Computed properties of TaPd2Cu (P4/mmm)

This crystal was derived from TaAu2Cu (P4/mmm) by replacing Au by Pd.

How was it computed?
VASP relaxed the cell in r2SCAN, with PBE PAW potentials (Cu, Pd, Ta_pv), a 500 eV cutoff, Gaussian smearing of 0.1 eV. That geometry also served for the hybrid HSE06 (VASP) and RPA@r2SCAN (VASP). A copy was also relaxed with PBEsol (VASP).

Computing times, on virtual CPUs of a shared Intel Xeon server
Method | k-points | One run
r2SCAN (VASP) | 13×13×5 | not given
r2SCAN (GPAW) | 13×13×5 | 6.2 min on 2 CPUs
PBEsol (VASP) | 13×13×5 | not given
LAK (VASP) | 13×13×5 | not given
mBEEF (VASP) | 13×13×5 | not given
HSE06 (VASP) | 10×10×4 | not given
M06-SX (VASP) | 10×10×4 | not given
RPA@r2SCAN (VASP) | n/a | not given
One run is the wall time to compute the 4-atom cell from scratch, at fixed geometry with those k-points, plus any analysis of its bands, orbitals and charges, which differs between methods. HSE06 (VASP) takes its exact exchange from every second k-point along each axis. M06-SX (VASP) takes its exact exchange from every second k-point along each axis. The RPA's time for a cell covers about twenty starts of its program, on the primitive cell and several k-meshes, which count as one run.

The RPA's numerical error is about 5 meV per atom in a crystal with a clear gap and 15 in one without, or at times three times that, so it doesn't resolve smaller differences. The Fermi velocity is from interpolated bands, which at times puts it 10 to 20% too low. HSE06 tends to make a metal's bands too wide and its moments too large, so a GGA is often nearer to measurement. The density of states is a broadened average over interpolated bands, and can be 20% or more from the value at the Fermi level itself.

What does the calculation predict?
Property | r2SCAN | HSE06 | PBEsol | RPA@r2SCAN
Formation energy (eV/atom) | −0.254 | n/a | −0.271 | −0.285
Volume per atom (Å³) | 14.74 | n/a | 14.44 | n/a
Density of states at E_F (states/eV per atom) | 0.55 | 0.37 | 0.58 | n/a
Mean Fermi velocity (10⁵ m/s) | 4.8 | 7.7 | 4.7 | n/a

It has no band gap in r2SCAN, and the states at the Fermi level are mainly Ta d and Pd d. It has none in HSE06 or M06-SX either.

What is known of its stability?
At 0 K, the machine-learned potential PET-OMat-S finds no imaginary vibration in a supercell of 64 atoms.

Where are the atoms?
data_TaPd2Cu
_symmetry_space_group_name_H-M 'P4/mmm'
_symmetry_Int_Tables_number 123
_cell_length_a 2.847
_cell_length_b 2.847
_cell_length_c 7.272
_cell_angle_alpha 90
_cell_angle_beta 90
_cell_angle_gamma 90
loop_
_atom_site_label
_atom_site_fract_x
_atom_site_fract_y
_atom_site_fract_z
Cu1 0 0 0.5
Ta1 0 0 0
Pd1 0.5 0.5 0.266